Relaxed structures: MgCdS2

In MgCdS2, every S atom was replaced by Se or Te. Each began in the structure of MgCdS2, and the atoms and the lattice relaxed within its symmetry.

MgCdS2 (P-4m2), relaxed in HSE06 (VASP):
{"group": "P-4m2", "cell": {"a": 4.091, "c": 11.488}, "sites": [["Cd", "2g", 0, 0.5, 0.6314], ["Mg", "2g", 0, 0.5, 0.1188], ["S", "1a", 0, 0, 0], ["S", "1d", 0, 0, 0.5], ["S", "2f", 0.5, 0.5, 0.2368]]}

MgCdS2 (P-4m2), relaxed in PBEsol (VASP):
{"group": "P-4m2", "cell": {"a": 4.071, "c": 11.408}, "sites": [["Cd", "2g", 0, 0.5, 0.6304], ["Mg", "2g", 0, 0.5, 0.12], ["S", "1a", 0, 0, 0], ["S", "1d", 0, 0, 0.5], ["S", "2f", 0.5, 0.5, 0.239]]}

MgCdS2 (P-4m2), relaxed in LDA (GPAW):
{"group": "P-4m2", "cell": {"a": 4.023, "c": 11.268}, "sites": [["Cd", "2g", 0, 0.5, 0.6296], ["Mg", "2g", 0, 0.5, 0.1208], ["S", "1a", 0, 0, 0], ["S", "1d", 0, 0, 0.5], ["S", "2f", 0.5, 0.5, 0.2405]]}

MgCdS2 (P-4m2), relaxed in MS0 (VASP):
{"group": "P-4m2", "cell": {"a": 4.092, "c": 11.5}, "sites": [["Cd", "2g", 0, 0.5, 0.6319], ["Mg", "2g", 0, 0.5, 0.1187], ["S", "1a", 0, 0, 0], ["S", "1d", 0, 0, 0.5], ["S", "2f", 0.5, 0.5, 0.2362]]}

MgCdSe2 (P-4m2), relaxed in HSE06 (VASP):
{"group": "P-4m2", "cell": {"a": 4.284, "c": 12.033}, "sites": [["Cd", "2g", 0, 0.5, 0.6302], ["Mg", "2g", 0, 0.5, 0.12], ["Se", "1a", 0, 0, 0], ["Se", "1d", 0, 0, 0.5], ["Se", "2f", 0.5, 0.5, 0.2391]]}

MgCdSe2 (P-4m2), relaxed in PBEsol (VASP):
{"group": "P-4m2", "cell": {"a": 4.263, "c": 11.961}, "sites": [["Cd", "2g", 0, 0.5, 0.6292], ["Mg", "2g", 0, 0.5, 0.1211], ["Se", "1a", 0, 0, 0], ["Se", "1d", 0, 0, 0.5], ["Se", "2f", 0.5, 0.5, 0.2412]]}

MgCdSe2 (P-4m2), relaxed in MS0 (VASP):
{"group": "P-4m2", "cell": {"a": 4.281, "c": 12.054}, "sites": [["Cd", "2g", 0, 0.5, 0.6302], ["Mg", "2g", 0, 0.5, 0.1203], ["Se", "1a", 0, 0, 0], ["Se", "1d", 0, 0, 0.5], ["Se", "2f", 0.5, 0.5, 0.2394]]}

MgCdTe2 (P-4m2), relaxed in HSE06 (VASP):
{"group": "P-4m2", "cell": {"a": 4.61, "c": 12.982}, "sites": [["Cd", "2g", 0, 0.5, 0.6274], ["Mg", "2g", 0, 0.5, 0.1226], ["Te", "1a", 0, 0, 0], ["Te", "1d", 0, 0, 0.5], ["Te", "2f", 0.5, 0.5, 0.2446]]}

MgCdTe2 (P-4m2), relaxed in LDA (GPAW):
{"group": "P-4m2", "cell": {"a": 4.517, "c": 12.713}, "sites": [["Cd", "2g", 0, 0.5, 0.6256], ["Mg", "2g", 0, 0.5, 0.1245], ["Te", "1a", 0, 0, 0], ["Te", "1d", 0, 0, 0.5], ["Te", "2f", 0.5, 0.5, 0.2484]]}

MgCdTe2 (P-4m2), relaxed in MS0 (VASP):
{"group": "P-4m2", "cell": {"a": 4.606, "c": 12.97}, "sites": [["Cd", "2g", 0, 0.5, 0.6262], ["Mg", "2g", 0, 0.5, 0.1239], ["Te", "1a", 0, 0, 0], ["Te", "1d", 0, 0, 0.5], ["Te", "2f", 0.5, 0.5, 0.247]]}

MgCdSe2 (P-4m2), held on the lattice of MgCdS2, relaxed in HSE06 (VASP):
{"group": "P-4m2", "cell": {"a": 4.091, "c": 11.488}, "sites": [["Cd", "2g", 0, 0.5, 0.6316], ["Mg", "2g", 0, 0.5, 0.1187], ["Se", "1a", 0, 0, 0], ["Se", "1d", 0, 0, 0.5], ["Se", "2f", 0.5, 0.5, 0.2365]]}

MgCdSe2 (P-4m2), held on the lattice of MgCdS2, relaxed in PBEsol (VASP):
{"group": "P-4m2", "cell": {"a": 4.071, "c": 11.408}, "sites": [["Cd", "2g", 0, 0.5, 0.6308], ["Mg", "2g", 0, 0.5, 0.1195], ["Se", "1a", 0, 0, 0], ["Se", "1d", 0, 0, 0.5], ["Se", "2f", 0.5, 0.5, 0.238]]}

MgCdSe2 (P-4m2), held on the lattice of MgCdS2, relaxed in MS0 (VASP):
{"group": "P-4m2", "cell": {"a": 4.092, "c": 11.5}, "sites": [["Cd", "2g", 0, 0.5, 0.6312], ["Mg", "2g", 0, 0.5, 0.1194], ["Se", "1a", 0, 0, 0], ["Se", "1d", 0, 0, 0.5], ["Se", "2f", 0.5, 0.5, 0.2375]]}
